Hexagonal NbVSiC from first principles

This crystal was derived from NbVAlC (P-6m2; itself made from Nb2AlC by substitution) by replacing Al by Si.

PBEsol: plane-wave DFT, gave the structure
SevenNet-0: machine-learned potential, relaxed for itself
r2SCAN: meta-GGA DFT, relaxed for itself

Computing times, on virtual CPUs of a shared Intel Xeon (Granite Rapids) server
Method | k-points | Work | Runs | Total CPU time
PBEsol | 15×15×3 | 5 cells of 8 atoms, relaxed, some with phonons, elastic constants and resistivity | 172 | 16 h
r2SCAN | 15×15×3 | 2 cells of 8 atoms, relaxed, with resistivity | 14 | 51 h
SevenNet-0 | n/a | 5 cells of 8 atoms, relaxed, some with phonons and elastic constants | 156 | 1.3 min
This crystal was computed as one of a series. A total includes any relaxation, mostly from another method's geometry, and further runs for band edges, spin states, other properties or references, whose cells and meshes can differ.

The formation energy's elemental references include diamond-cubic C. The resistivity is only the part that phonons cause in a perfect, ordered crystal, by the Boltzmann equation with harmonic phonons and no thermal expansion. In tests, half of 39 compounds measured 1.2 to 2 times PBEsol's, in part from their defects. A third measured more, carbides often several times as much, and a few somewhat less. The mean over directions is the inverse of the mean conductivity, and is near a polycrystal's value.

The crystal is hexagonal (P-6m2). Its primitive cell in fractional coordinates:
a, b, c = 3.06, 3.06, 12.198 Å; α, β, γ = 90°, 90°, 120°
C 0 0 0.7674
C 0 0 0.2326
Si 0.3333 0.6667 0.5
Si 0.6667 0.3333 0
V 0.3333 0.6667 0.8521
V 0.3333 0.6667 0.1479
Nb 0.6667 0.3333 0.3359
Nb 0.6667 0.3333 0.6641

Method | Formation energy (eV/atom) | Volume per atom (Å³) | Resistivity from phonons at 300 K (mean over directions), in μΩ cm | Bulk modulus (GPa)
PBEsol | −0.607 | 12.36 | 25.8 | 216
SevenNet-0 | −0.540 | 13.07 | n/a | 192
r2SCAN | −0.587 | 12.58 | 27.1 | n/a

It has no band gap in PBEsol, and the states at the Fermi level are mainly V d and Nb d.

At 0 K, PBEsol finds no imaginary vibration in a supercell of 144 atoms, though SevenNet-0 finds it unstable, with imaginary vibration in a supercell of 32 atoms (down to 256i cm⁻¹).